Ta4Mo5 (Fmmm)

This crystal was modelled from Nb4Mo5 (Fmmm) by replacing Nb by Ta.

Method
Structure relaxed by r2SCAN in the program VASP. Relaxed separately: PBEsol (GPAW), the machine-learned potential PET-OMAD-S and SOGGA (VASP).

Computing times, on virtual CPUs of a shared Intel Xeon server
Method | k-points | One run
r2SCAN (VASP) | 8×8×8 | not given
r2SCAN (GPAW) | 8×8×8 | 14 min on 8 CPUs
PBEsol (GPAW) | 8×8×8 | 3.9 min on 8 CPUs
SOGGA (VASP) | 8×8×8 | not given
PET-OMAD-S | n/a | under 1 s on 1 CPU
One run is the wall time to compute the 9-atom cell from scratch, at fixed geometry with those k-points, plus any analysis of its bands, orbitals and charges, which differs between methods.

SOGGA is a GGA for solids, which keeps the gradient expansion to second order. The density of states is a broadened average over interpolated bands, and can be 20% or more from the value at the Fermi level itself.

Structure
The crystal is orthorhombic (Fmmm). Its primitive cell in JSON:
{"lattice_angstrom": [[4.553, 0.0, 0.0], [-2.2765, -4.8422, 0.0], [-2.2765, 0.0, -6.7812]], "species": ["Ta", "Ta", "Ta", "Ta", "Mo", "Mo", "Mo", "Mo", "Mo"], "fractional": [[0.6732, 0.6772, 0.6691], [0.3268, 0.3228, 0.3309], [0.9959, 0.3228, 0.6691], [0.0041, 0.6772, 0.3309], [0.0, 0.0, 0.0], [0.6647, 0.3293, 0.0], [0.3353, 0.6707, 0.0], [0.6633, 0.0, 0.3265], [0.3367, 0.0, 0.6735]]}

Properties
Method | Formation energy (eV/atom) | Volume per atom (Å³) | Bulk modulus (GPa) | Density of states at E_F (states/eV per atom)
r2SCAN | −0.143 | 16.61 | n/a | 0.54
PBEsol | −0.137 | 16.24 | n/a | 0.54
PET-OMAD-S | −0.125 | 16.26 | 223 | n/a
SOGGA | −0.137 | 16.15 | n/a | 0.54

It has no band gap in r2SCAN, and the states at the Fermi level are mainly Mo d and Ta d.

Stability
At 0 K, PET-OMAD-S finds no imaginary vibration in a supercell of 72 atoms.